Relaxed structures: Mn2IrCo

Hydrostatic pressure was applied to Mn2IrCo. The atoms and the lattice relaxed at each pressure.

Mn2IrCo (C2/m), at 2.5 GPa, spin-polarized, not the ground state, relaxed in PBEsol (GPAW):
{"group": "C2/m", "cell": {"a": 8.315, "b": 2.553, "c": 4.311, "beta": 100.33}, "sites": [["Co", "2a", 0, 0, 0], ["Ir", "2d", 0, 0.5, 0.5], ["Mn", "4i", 0.2484, 0.5, 0.2331]]}

Mn2IrCo (C2/m), at 5 GPa, spin-polarized, not the ground state, relaxed in PBEsol (GPAW):
{"group": "C2/m", "cell": {"a": 8.296, "b": 2.547, "c": 4.301, "beta": 100.31}, "sites": [["Co", "2a", 0, 0, 0], ["Ir", "2d", 0, 0.5, 0.5], ["Mn", "4i", 0.2483, 0.5, 0.2333]]}

Mn2IrCo (C2/m), at 7.5 GPa, spin-polarized, not the ground state, relaxed in PBEsol (GPAW) (doubtful):
{"group": "C2/m", "cell": {"a": 8.276, "b": 2.542, "c": 4.289, "beta": 100.35}, "sites": [["Co", "2a", 0, 0, 0], ["Ir", "2d", 0, 0.5, 0.5], ["Mn", "4i", 0.2482, 0.5, 0.2332]]}
